Computed properties of CuBrCl (P21/m)

This crystal was modelled from AgBrCl (P21/m) by replacing Ag by Cu.

How was it computed?
Structure relaxed by rVV10 in our DFT code. Also run on that structure: the hybrid HSE03 (our DFT code). Relaxed separately: r2SCAN+D3(BJ) (our DFT code).

Computing times, on virtual CPUs of a shared AMD EPYC server
Method | k-points | One run
rVV10 (our DFT code) | 6×10×6 | 1.7 min on 1 CPU
r2SCAN+D3(BJ) (our DFT code) | 6×10×6 | 66 s on 1 CPU
HSE03 (our DFT code) | 3×5×3 | 55 s on 2 CPUs
HSE06+D3(BJ) (our DFT code) | 5×8×5 | 82 s on 6 CPUs
PBEsol+DMFT (w2dynamics) | 10×6×6 | not given
One run is the wall time to compute the 6-atom cell from scratch, at fixed geometry with those k-points, plus any analysis of its bands, orbitals and charges, which differs between methods. DMFT's k-points and times are for primitive cells, which can have fewer atoms, and one run covers its bands and all the iterations of its loop.

The formation energy's elemental references include the Br2 molecule. HSE03 is the screened hybrid HSE with about the range that was first printed for it, which is shorter than HSE06's. The spins were started parallel, and another order may lie lower. The geometry comes from the rVV10 functional, which tends to make lattice constants too large, by up to about 3%.

What does the calculation predict?
Property | Method and value
Band gap (eV) | rVV10 gives 0.00, r2SCAN+D3(BJ) gives 0.34
Formation energy (eV/atom) | rVV10 gives −0.620
Spin moment per atom (μB) | rVV10 gives 0.13, r2SCAN+D3(BJ) gives 0.33, HSE03 gives 0.33
Volume per atom (Å³) | rVV10 gives 23.69
Bulk modulus (GPa) | rVV10 gives 21

It has no band gap in rVV10, and the states at the Fermi level are mainly Cu d, Br p and Cl p. With 8×13×8 k-points in place of 6×10×6, rVV10 gives a spin moment per atom of 0.04 μB. Local-orbital LDA in the program SIESTA has no result, as it relaxes the crystal to another structure. Dynamical mean-field theory (PBEsol+DMFT in w2dynamics; U = 9.4 eV and J = 0.98 eV on Cu d; a static U of 3 eV on Br p and 4 eV on Cl p) describes the paramagnet at 600 K. Such results depend on U and J, and some true Mott insulators stay metals. The paramagnet is a Fermi liquid. It has a mass enhancement of 1.0 and no large unscreened d moment.

What is known of its stability?
At 0 K, rVV10 finds no imaginary vibration at the zone centre.

Where are the atoms?
The crystal is monoclinic (P21/m). Its primitive cell in extended XYZ format, in Å:
6
Lattice="0 6.6539 0.1499 3.4233 0 0 0 -2.9983 -6.3089" pbc="T T T"
Cl 2.567 4.352 -4.594
Cl 0.856 -0.697 -1.565
Br 2.567 1.055 -4.689
Br 0.856 2.6 -1.47
Cu 2.567 0.854 -1.535
Cu 0.856 2.801 -4.624